Cs2KScV2O8 (P3m1)

This crystal was derived from Cs3ScV2O8 (P-3m1; itself made from K3ScV2O8 by substitution) by replacing 33.3% of the Cs by K in an ordered pattern.

How was it computed?
The geometry is from PBE (VASP, 520 eV cutoff) under symmetry constraints. Single-point runs followed with the hybrid HSE06 (VASP) and r2SCAN (Quantum ESPRESSO). Values from the machine-learned potential CHGNet 0.3.0 follow a separate relaxation.

Computing times, on virtual CPUs of a shared server
Method | k-points | One run
PBE (VASP) | 5×5×3 | not given
r2SCAN (Quantum ESPRESSO) | 5×5×3 | 12 min on 8 CPUs
HSE06 (VASP) | 3×3×2 | not given
CHGNet 0.3.0 | n/a | under 1 s on 1 CPU
One run is the wall time to compute the 14-atom cell from scratch, at fixed geometry with those k-points, plus any analysis of its bands, orbitals and charges, which differs between methods.

Where are the atoms?
The crystal is trigonal, P3m1 (No. 156), with a = 5.926 Å, c = 8.244 Å. Its sites are O 1b (1/3, 2/3, 0.083), 1c (2/3, 1/3, 0.919), 3d (0.1726, 0.3451, 0.357), 3d (0.3416, 0.1708, 0.652); Sc 1a (0, 0, 0.503); V 1b (1/3, 2/3, 0.287), 1c (2/3, 1/3, 0.717); K 1b (1/3, 2/3, 0.706); Cs 1c (2/3, 1/3, 0.266), 1a (0, 0, 0.992).

What does the calculation predict?
Band gap (eV): PBE gives 3.05, HSE06 gives 4.57, r2SCAN gives 3.54
Formation energy (eV/atom): PBE gives −2.567
Volume per atom (Å³): PBE gives 17.91, CHGNet 0.3.0 gives 18.03
Bulk modulus (GPa): CHGNet 0.3.0 gives 46
Harmonic-mean electron mass (m_e): PBE gives 1.281

In PBE the gap is indirect; the valence edge is mainly O p; the conduction edge is mainly V d and Sc d.

What is known of its stability?
At 0 K, CHGNet 0.3.0 finds no imaginary vibration in a supercell of 56 atoms.